Orthorhombic Zn3STe2 from first principles

The starting structure is that of ZnTe (F-43m), with 1/3 of the Te replaced by S in one ordered arrangement.

Method
We optimised the atoms and lattice with plane-wave HSE06, keeping the symmetry. We then ran r2SCAN+SOC on the result. For comparison we relaxed it with r2SCAN and the machine-learned potential SevenNet-0+D3(BJ).

Computing times, on virtual CPUs of a shared AMD EPYC server
Method | k-points | One run
HSE06 | 7×7×7 | 65 s on 6 CPUs
r2SCAN | 7×7×7 | 74 s on 1 CPU
r2SCAN+SOC | 7×7×7 | 79 s on 2 CPUs
HISS | 4×4×4 | 1.7 min on 1 CPU
SevenNet-0+D3(BJ) | n/a | under 1 s on 1 CPU
One run is the wall time to compute the 6-atom cell from scratch, at fixed geometry with those k-points, plus any analysis of its bands, orbitals and charges, which differs between methods. Semilocal runs correct the energies, forces and stresses of HISS for a coarse k-mesh, and a single run's time leaves them out.

The formation energy's elemental references include the S8 molecule.

Structure
data_Zn3STe2
_symmetry_space_group_name_H-M 'Imm2'
_symmetry_Int_Tables_number 44
_cell_length_a 4.181
_cell_length_b 12.545
_cell_length_c 5.88
_cell_angle_alpha 90
_cell_angle_beta 90
_cell_angle_gamma 90
loop_
_atom_site_label
_atom_site_fract_x
_atom_site_fract_y
_atom_site_fract_z
S1 0.5 0 0.2532
Zn1 0 0.3481 0.5184
Zn2 0 0 0.4651
Te1 0 0.1646 0.7475

Properties
Property | Method and value
Band gap (eV) | HSE06 gives 1.98, r2SCAN gives 1.57, r2SCAN+SOC gives 1.38
Formation energy (eV/atom) | HSE06 gives −0.700, r2SCAN gives −0.671, SevenNet-0+D3(BJ) gives −0.513
Volume per atom (Å³) | HSE06 gives 25.70, r2SCAN gives 25.28, SevenNet-0+D3(BJ) gives 25.12
Bulk modulus (GPa) | SevenNet-0+D3(BJ) gives 58
Harmonic-mean electron mass (m_e) | r2SCAN gives 0.143, r2SCAN+SOC gives 0.136
Harmonic-mean hole mass (m_e) | r2SCAN+SOC gives 0.24

In HSE06 the gap is direct. The force field Stillinger-Weber disagrees on the bulk modulus, giving 84 GPa.

Stability
At 0 K, PBEsol in a DFT program finds no imaginary vibration at the zone centre.